Relaxed structures: ZnSnO2

Hydrostatic pressure was applied to ZnSnO2. The atoms and the lattice relaxed at each pressure.

ZnSnO2 (P4mm), unstable to distortion according to a learned potential, relaxed in vdW-DF-cx (SIESTA):
{"group": "P4mm", "cell": {"a": 3.899, "c": 4.318}, "sites": [["O", "2c", 0, 0.5, 0.9646], ["Sn", "1a", 0, 0, 0.2292], ["Zn", "1b", 0.5, 0.5, 0.8416]]}

ZnSnO2 (P4mm), at 1.5 GPa, relaxed in rev-vdW-DF2 (VASP):
{"group": "P4mm", "cell": {"a": 3.867, "c": 4.314}, "sites": [["O", "2c", 0, 0.5, 0.968], ["Sn", "1a", 0, 0, 0.2261], ["Zn", "1b", 0.5, 0.5, 0.8378]]}

ZnSnO2 (P4mm), at 1.5 GPa, relaxed in vdW-DF-cx (SIESTA):
{"group": "P4mm", "cell": {"a": 3.89, "c": 4.083}, "sites": [["O", "2c", 0, 0.5, 0.9626], ["Sn", "1a", 0, 0, 0.2435], ["Zn", "1b", 0.5, 0.5, 0.8313]]}

ZnSnO2 (P4mm), at 3 GPa, relaxed in rev-vdW-DF2 (VASP):
{"group": "P4mm", "cell": {"a": 3.855, "c": 4.145}, "sites": [["O", "2c", 0, 0.5, 0.9672], ["Sn", "1a", 0, 0, 0.2358], ["Zn", "1b", 0.5, 0.5, 0.8297]]}

ZnSnO2 (P4mm), at 3 GPa, relaxed in vdW-DF-cx (SIESTA):
{"group": "P4mm", "cell": {"a": 3.883, "c": 3.959}, "sites": [["O", "2c", 0, 0.5, 0.9614], ["Sn", "1a", 0, 0, 0.2514], ["Zn", "1b", 0.5, 0.5, 0.8258]]}

ZnSnO2 (P4mm), at 6 GPa, relaxed in vdW-DF-cx (SIESTA):
{"group": "P4mm", "cell": {"a": 3.869, "c": 3.759}, "sites": [["O", "2c", 0, 0.5, 0.9592], ["Sn", "1a", 0, 0, 0.2659], ["Zn", "1b", 0.5, 0.5, 0.8157]]}
